SnGeO3 (R3)

SnGeO3 was modelled from Sn2O3 (R-3) by replacing 50% of the Sn by Ge in an ordered pattern.

We optimised the atoms and lattice with plane-wave r2SCAN+rVV10 in our DFT code, keeping the symmetry. We then ran the hybrid HSE06 (our DFT code) and the hybrid DSH (VASP) on the result. For comparison we relaxed it with rVV10 (our DFT code).

Computing times, on virtual CPUs of a shared AMD EPYC server
Method | k-points | One run
r2SCAN+rVV10 (our DFT code) | 6×6×6 | 68 s on 1 CPU
r2SCAN+rVV10 (VASP) | 6×6×6 | not given
rVV10 (our DFT code) | 6×6×6 | 39 s on 1 CPU
r2SCAN (VASP) | 6×6×6 | not given
HSE06 (our DFT code) | 4×4×4 | 38 s on 2 CPUs
DSH (VASP) | 4×4×4 | not given
One run is the wall time to compute the 10-atom cell from scratch, at fixed geometry with those k-points, plus any analysis of its bands, orbitals and charges, which differs between methods. One run of DSH (VASP) leaves out the run for its permittivity.

The DSH k-mesh misses a band edge, which was reached by a step of 0.15 eV along the r2SCAN+rVV10 bands. DSH is the doubly screened hybrid on PBE, with full exact exchange at short range, a share 1/ε∞ at long range, and a range that follows from the valence electrons' density. By the cell's electronic permittivity in r2SCAN, 1/ε∞ is 23.6%.

The crystal is trigonal, R3 (No. 146, hexagonal axes), with a = 5.079 Å, c = 20.060 Å. Its sites are O 9b (0.0348, 0.3536, 0.2809), 9b (0.3493, 0.3260, 0.0545); Sn 3a (0, 0, 0.8899), 3a (0, 0, 0.3356); Ge 3a (0, 0, 0.1015), 3a (0, 0, 2/3).

Property | Method and value
Band gap (eV) | r2SCAN+rVV10 gives 2.90, HSE06 gives 3.52, rVV10 gives 2.62, DSH gives 4.22
Formation energy (eV/atom) | r2SCAN+rVV10 gives −1.623, rVV10 gives −1.561
Volume per atom (Å³) | r2SCAN+rVV10 gives 14.94, rVV10 gives 15.47
Bulk modulus (GPa) | rVV10 gives 45
Harmonic-mean electron mass (m_e) | r2SCAN+rVV10 gives 1.024, rVV10 gives 1.114
Harmonic-mean hole mass (m_e) | r2SCAN+rVV10 gives 0.70, rVV10 gives 1.08
Shear modulus (GPa) | rVV10 gives 24

In r2SCAN+rVV10 the gap is indirect; the valence edge is mainly O p, Sn s and Ge s.

At 0 K, r2SCAN+rVV10 finds no imaginary vibration at the zone centre. Its r2SCAN+rVV10 energy of mixing from Sn2O3 and Ge2O3 in the R-3 structure is +18 meV/atom.